Relaxed structures: PdNiGeSi

Films of PdNiGeSi with (100) faces were cut to different thicknesses. Each has the bulk's composition, and bare surfaces. Indices refer to the conventional cell of the ordered crystal (Pmn21). The in-plane lattice was held at the bulk's, and all atoms relaxed.

PdNiGeSi (Pmn21), relaxed in r2SCAN (VASP):
{"group": "Pmn2_1", "cell": {"a": 3.372, "b": 5.598, "c": 5.977}, "sites": [["Ge", "2a", 0, 0.44, 0.0719], ["Ni", "2a", 0, 0.2403, 0.6944], ["Pd", "2a", 0, 0.7732, 0.8135], ["Si", "2a", 0, 0.9227, 0.4203]]}

The (100) surface of PdNiGeSi (Pmn21), 5.0 Å film, relaxed in r2SCAN (VASP):
12
Lattice="5.6018 0 0 0 5.9798 0 0 0 16.3357" pbc="T T F"
Pd 1.241 1.125 6.484
Ge 3.237 5.728 6.525
Si 0.359 3.333 6.665
Ni 4.235 1.834 6.869
Si 5.322 0.374 8.168
Ge 2.402 2.529 8.168
Pd 4.234 4.154 8.168
Ni 1.378 4.782 8.168
Ni 4.235 1.834 9.467
Si 0.359 3.333 9.671
Ge 3.237 5.728 9.811
Pd 1.241 1.125 9.852

The (100) surface of PdNiGeSi (Pmn21), 5.0 Å film, relaxed in PBEsol (VASP):
12
Lattice="5.6158 0 0 0 5.9349 0 0 0 16.3357" pbc="T T F"
Pd 1.238 1.112 6.495
Ge 3.231 5.676 6.541
Si 0.363 3.32 6.666
Ni 4.247 1.823 6.863
Si 5.337 0.373 8.168
Ge 2.414 2.5 8.168
Pd 4.249 4.116 8.168
Ni 1.398 4.757 8.168
Ni 4.247 1.823 9.472
Si 0.363 3.32 9.669
Pd 1.238 1.112 9.84
Ge 3.231 5.676 9.795

The (100) surface of PdNiGeSi (Pmn21), 6.7 Å film, relaxed in r2SCAN (VASP):
16
Lattice="5.6018 0 0 0 5.9798 0 0 0 18.0036" pbc="T T F"
Pd 1.259 1.114 6.54
Ge 3.235 5.69 6.487
Si 0.398 3.339 6.679
Ni 4.248 1.841 6.818
Ge 2.458 2.573 8.105
Si 5.249 0.415 8.158
Pd 4.282 4.148 8.17
Ni 1.361 4.799 8.187
Pd 1.32 1.158 9.833
Ni 4.241 1.809 9.817
Si 0.353 3.405 9.845
Ge 3.144 5.563 9.899
Ni 1.354 4.831 11.186
Si 5.203 0.349 11.325
Ge 2.367 2.7 11.516
Pd 4.342 4.103 11.464

The (100) surface of PdNiGeSi (Pmn21), 6.7 Å film, relaxed in PBEsol (VASP):
16
Lattice="5.6158 0 0 0 5.9349 0 0 0 18.0036" pbc="T T F"
Ge 3.221 5.633 6.528
Pd 1.254 1.103 6.557
Si 0.401 3.327 6.686
Ni 4.257 1.829 6.813
Ge 2.47 2.551 8.115
Si 5.259 0.415 8.167
Pd 4.304 4.105 8.185
Ni 1.375 4.776 8.196
Pd 1.312 1.138 9.819
Ni 4.241 1.809 9.807
Si 0.356 3.383 9.836
Ge 3.146 5.518 9.889
Ni 1.359 4.797 11.19
Si 5.214 0.36 11.318
Pd 4.362 4.07 11.447
Ge 2.395 2.665 11.475

The (100) surface of PdNiGeSi (Pmn21), 8.3 Å film, relaxed in r2SCAN (VASP):
20
Lattice="5.6018 0 0 0 5.9798 0 0 0 19.6715" pbc="T T F"
Ge 3.25 5.681 6.419
Pd 1.263 1.102 6.568
Si 0.379 3.322 6.657
Ni 4.226 1.849 6.784
Ge 2.458 2.569 8.11
Si 5.206 0.428 8.152
Pd 4.28 4.148 8.163
Ni 1.347 4.787 8.169
Pd 1.276 1.135 9.836
Ni 4.251 1.835 9.836
Si 0.399 3.461 9.836
Ge 3.14 5.593 9.836
Si 5.206 0.428 11.52
Pd 4.28 4.148 11.508
Ni 1.347 4.787 11.502
Ge 2.458 2.569 11.561
Ni 4.226 1.849 12.888
Si 0.379 3.322 13.015
Pd 1.263 1.102 13.104
Ge 3.25 5.681 13.253

The (100) surface of PdNiGeSi (Pmn21), 8.3 Å film, relaxed in PBEsol (VASP):
20
Lattice="5.6158 0 0 0 5.9349 0 0 0 19.6715" pbc="T T F"
Ge 3.235 5.616 6.472
Pd 1.261 1.096 6.593
Si 0.381 3.31 6.668
Ni 4.234 1.836 6.788
Ge 2.472 2.544 8.135
Si 5.22 0.429 8.167
Pd 4.308 4.103 8.195
Ni 1.363 4.77 8.166
Pd 1.264 1.116 9.836
Ni 4.257 1.832 9.836
Si 0.417 3.444 9.836
Ge 3.134 5.549 9.836
Si 5.22 0.429 11.504
Ge 2.472 2.544 11.536
Pd 4.308 4.103 11.477
Ni 1.363 4.77 11.506
Ni 4.234 1.836 12.883
Si 0.381 3.31 13.003
Pd 1.261 1.096 13.079
Ge 3.235 5.616 13.2

The (100) surface of PdNiGeSi (Pmn21), 10.0 Å film, relaxed in r2SCAN (VASP):
24
Lattice="5.6018 0 0 0 5.9798 0 0 0 21.3393" pbc="T T F"
Ge 3.273 5.676 6.42
Pd 1.283 1.108 6.539
Si 0.383 3.329 6.636
Ni 4.24 1.849 6.816
Si 5.247 0.415 8.135
Ge 2.451 2.563 8.118
Ni 1.372 4.792 8.134
Pd 4.295 4.144 8.192
Ni 4.258 1.826 9.807
Si 0.45 3.472 9.826
Ge 3.129 5.583 9.833
Pd 1.267 1.124 9.868
Si 5.152 0.482 11.514
Ge 2.473 2.593 11.506
Pd 4.335 4.114 11.472
Ni 1.343 4.816 11.532
Pd 1.307 1.154 13.148
Ni 4.23 1.802 13.205
Si 0.354 3.404 13.205
Ge 3.151 5.552 13.221
Ni 1.362 4.839 14.523
Si 5.219 0.339 14.703
Pd 4.319 4.098 14.801
Ge 2.329 2.686 14.92

The (100) surface of PdNiGeSi (Pmn21), 10.0 Å film, relaxed in PBEsol (VASP):
24
Lattice="5.6158 0 0 0 5.9349 0 0 0 21.3393" pbc="T T F"
Ge 3.26 5.617 6.477
Pd 1.278 1.1 6.565
Si 0.381 3.317 6.654
Ni 4.248 1.837 6.827
Ge 2.462 2.535 8.144
Ni 1.387 4.77 8.146
Si 5.264 0.415 8.157
Pd 4.316 4.101 8.223
Ni 4.264 1.824 9.805
Si 0.458 3.453 9.832
Ge 3.126 5.536 9.843
Pd 1.256 1.106 9.877
Si 5.158 0.486 11.507
Ge 2.49 2.568 11.497
Pd 4.36 4.073 11.462
Ni 1.352 4.792 11.535
Pd 1.3 1.134 13.116
Ni 4.229 1.803 13.193
Si 0.352 3.383 13.182
Ge 3.153 5.502 13.196
Ni 1.367 4.804 14.512
Si 5.235 0.349 14.685
Pd 4.338 4.067 14.774
Ge 2.356 2.649 14.862
